Relaxed structures: Pt5Al3

In Pt5Al3, every Pt atom was replaced by Rh, Ir or Au. Each began in the structure of Pt5Al3, and the atoms and the lattice relaxed within its symmetry.

Pt5Al3 (Cmmm), relaxed in vdW-DF-cx (SIESTA):
{"group": "Cmmm", "cell": {"a": 7.375, "b": 7.99, "c": 3.976}, "sites": [["Al", "2b", 0, 0.5, 0], ["Al", "4j", 0, 0.2172, 0.5], ["Pt", "2a", 0, 0, 0], ["Pt", "4e", 0.25, 0.25, 0], ["Pt", "4h", 0.2104, 0.5, 0.5]]}

Rh5Al3 (Cmmm), unstable to distortion according to a learned potential, relaxed in vdW-DF-cx (SIESTA):
{"group": "Cmmm", "cell": {"a": 6.466, "b": 8.267, "c": 4.084}, "sites": [["Al", "2b", 0, 0.5, 0], ["Al", "4j", 0, 0.2289, 0.5], ["Rh", "2a", 0, 0, 0], ["Rh", "4e", 0.25, 0.25, 0], ["Rh", "4h", 0.2243, 0.5, 0.5]]}

Ir5Al3 (Cmmm), unstable to distortion according to a learned potential, relaxed in r2SCAN (our DFT code):
{"group": "Cmmm", "cell": {"a": 6.859, "b": 8.097, "c": 3.991}, "sites": [["Al", "2b", 0, 0.5, 0], ["Al", "4j", 0, 0.2268, 0.5], ["Ir", "2a", 0, 0, 0], ["Ir", "4e", 0.25, 0.25, 0], ["Ir", "4h", 0.2217, 0.5, 0.5]]}

Ir5Al3 (Cmmm), unstable to distortion according to a learned potential, relaxed in PBEsol (our DFT code):
{"group": "Cmmm", "cell": {"a": 6.903, "b": 8.034, "c": 3.971}, "sites": [["Al", "2b", 0, 0.5, 0], ["Al", "4j", 0, 0.2268, 0.5], ["Ir", "2a", 0, 0, 0], ["Ir", "4e", 0.25, 0.25, 0], ["Ir", "4h", 0.2226, 0.5, 0.5]]}

Ir5Al3 (Cmmm), unstable to distortion according to a learned potential, relaxed in HSE06 (our DFT code):
{"group": "Cmmm", "cell": {"a": 6.756, "b": 8.13, "c": 3.996}, "sites": [["Al", "2b", 0, 0.5, 0], ["Al", "4j", 0, 0.2265, 0.5], ["Ir", "2a", 0, 0, 0], ["Ir", "4e", 0.25, 0.25, 0], ["Ir", "4h", 0.2216, 0.5, 0.5]]}

Ir5Al3 (Cmmm), unstable to distortion according to a learned potential, relaxed in vdW-DF-cx (SIESTA):
{"group": "Cmmm", "cell": {"a": 6.915, "b": 8.083, "c": 3.997}, "sites": [["Al", "2b", 0, 0.5, 0], ["Al", "4j", 0, 0.2263, 0.5], ["Ir", "2a", 0, 0, 0], ["Ir", "4e", 0.25, 0.25, 0], ["Ir", "4h", 0.2225, 0.5, 0.5]]}

Au5Al3 (Cmmm), unstable to distortion according to a learned potential, relaxed in vdW-DF-cx (SIESTA):
{"group": "Cmmm", "cell": {"a": 6.815, "b": 8.793, "c": 4.396}, "sites": [["Al", "2b", 0, 0.5, 0], ["Al", "4j", 0, 0.2201, 0.5], ["Au", "2a", 0, 0, 0], ["Au", "4e", 0.25, 0.25, 0], ["Au", "4h", 0.2119, 0.5, 0.5]]}

Ir5Al3 (Cmmm), held on the lattice of Pt5Al3, relaxed in r2SCAN (our DFT code):
{"group": "Cmmm", "cell": {"a": 7.401, "b": 7.953, "c": 3.956}, "sites": [["Al", "2b", 0, 0.5, 0], ["Al", "4j", 0, 0.2254, 0.5], ["Ir", "2a", 0, 0, 0], ["Ir", "4e", 0.25, 0.25, 0], ["Ir", "4h", 0.2227, 0.5, 0.5]]}

Ir5Al3 (Cmmm), held on the lattice of Pt5Al3, relaxed in PBEsol (our DFT code):
{"group": "Cmmm", "cell": {"a": 7.375, "b": 7.926, "c": 3.946}, "sites": [["Al", "2b", 0, 0.5, 0], ["Al", "4j", 0, 0.226, 0.5], ["Ir", "2a", 0, 0, 0], ["Ir", "4e", 0.25, 0.25, 0], ["Ir", "4h", 0.2247, 0.5, 0.5]]}

Ir5Al3 (Cmmm), held on the lattice of Pt5Al3, relaxed in HSE06 (our DFT code):
{"group": "Cmmm", "cell": {"a": 7.394, "b": 7.929, "c": 3.953}, "sites": [["Al", "2b", 0, 0.5, 0], ["Al", "4j", 0, 0.2242, 0.5], ["Ir", "2a", 0, 0, 0], ["Ir", "4e", 0.25, 0.25, 0], ["Ir", "4h", 0.2217, 0.5, 0.5]]}

Ir5Al3 (Cmmm), held on the lattice of Pt5Al3, relaxed in vdW-DF-cx (SIESTA):
{"group": "Cmmm", "cell": {"a": 7.376, "b": 7.988, "c": 3.977}, "sites": [["Al", "2b", 0, 0.5, 0], ["Al", "4j", 0, 0.2251, 0.5], ["Ir", "2a", 0, 0, 0], ["Ir", "4e", 0.25, 0.25, 0], ["Ir", "4h", 0.2235, 0.5, 0.5]]}
